Relaxed structures: VTe2

Hydrostatic pressure was applied to VTe2. The atoms and the lattice relaxed at each pressure.

VTe2 (P63mc), spin-polarized, relaxed in rev-vdW-DF2 (VASP):
{"group": "P6_3mc", "cell": {"a": 3.583, "c": 13.572}, "sites": [["Te", "2a", 0, 0, 0.1277], ["Te", "2b", "1/3", "2/3", 0.373], ["V", "2b", "1/3", "2/3", 0.0001]]}

VTe2 (P63mc), spin-polarized, relaxed in LDA (SIESTA) (doubtful):
{"group": "P6_3mc", "cell": {"a": 3.531, "c": 12.954}, "sites": [["Te", "2a", 0, 0, 0.1321], ["Te", "2b", "1/3", "2/3", 0.3686], ["V", "2b", "1/3", "2/3", 0.0001]]}

VTe2 (P63mc), at 0.5 GPa, spin-polarized, relaxed in rev-vdW-DF2 (VASP) (doubtful):
{"group": "P6_3mc", "cell": {"a": 3.574, "c": 13.427}, "sites": [["Te", "2a", 0, 0, 0.129], ["Te", "2b", "1/3", "2/3", 0.3717], ["V", "2b", "1/3", "2/3", 0.0001]]}

VTe2 (P63mc), at 0.5 GPa, spin-polarized, relaxed in r2SCAN+rVV10 (VASP) (doubtful):
{"group": "P6_3mc", "cell": {"a": 3.675, "c": 13.302}, "sites": [["Te", "2a", 0, 0, 0.1274], ["Te", "2b", "1/3", "2/3", 0.3733], ["V", "2b", "1/3", "2/3", 0.0001]]}

VTe2 (P63mc), at 1 GPa, spin-polarized, relaxed in rev-vdW-DF2 (VASP) (doubtful):
{"group": "P6_3mc", "cell": {"a": 3.568, "c": 13.261}, "sites": [["Te", "2a", 0, 0, 0.1303], ["Te", "2b", "1/3", "2/3", 0.3704], ["V", "2b", "1/3", "2/3", 0.0001]]}

VTe2 (P63mc), at 1 GPa, spin-polarized, relaxed in r2SCAN+rVV10 (VASP) (doubtful):
{"group": "P6_3mc", "cell": {"a": 3.667, "c": 13.175}, "sites": [["Te", "2a", 0, 0, 0.1285], ["Te", "2b", "1/3", "2/3", 0.3722], ["V", "2b", "1/3", "2/3", 0.0001]]}

VTe2 (P63mc), at 2 GPa, spin-polarized, relaxed in rev-vdW-DF2 (VASP) (doubtful):
{"group": "P6_3mc", "cell": {"a": 3.552, "c": 13.044}, "sites": [["Te", "2a", 0, 0, 0.1322], ["Te", "2b", "1/3", "2/3", 0.3685], ["V", "2b", "1/3", "2/3", 0]]}

VTe2 (P63mc), at 2 GPa, spin-polarized, relaxed in r2SCAN+rVV10 (VASP) (doubtful):
{"group": "P6_3mc", "cell": {"a": 3.648, "c": 13.008}, "sites": [["Te", "2a", 0, 0, 0.1301], ["Te", "2b", "1/3", "2/3", 0.3706], ["V", "2b", "1/3", "2/3", 0.0001]]}

VTe2 (P63mc), at 2 GPa, spin-polarized, relaxed in LDA (SIESTA) (doubtful):
{"group": "P6_3mc", "cell": {"a": 3.504, "c": 12.746}, "sites": [["Te", "2a", 0, 0, 0.1341], ["Te", "2b", "1/3", "2/3", 0.3666], ["V", "2b", "1/3", "2/3", 0.0001]]}
